Relaxed structures: AlSb

The crystal structure of AlSb was changed from zinc blende to rocksalt, Pmmn, Cmc21 or Cmcm. The composition was held, and the atoms and the lattice relaxed within each structure's symmetry.

AlSb (Immm), relaxed in PBEsol:
{"group": "Immm", "cell": {"a": 3.241, "b": 4.909, "c": 5.626}, "sites": [["Al", "2b", 0, 0.5, 0.5], ["Sb", "2d", 0, 0.5, 0]]}

AlSb (Cmcm), relaxed in PBEsol:
{"group": "Cmcm", "cell": {"a": 5.625, "b": 5.895, "c": 16.257}, "sites": [["Al", "4c", 0, 0.0517, 0.75], ["Al", "8f", 0, 0.3724, 0.5828], ["Sb", "4c", 0, 0.4668, 0.25], ["Sb", "8f", 0, 0.1292, 0.0812]]}
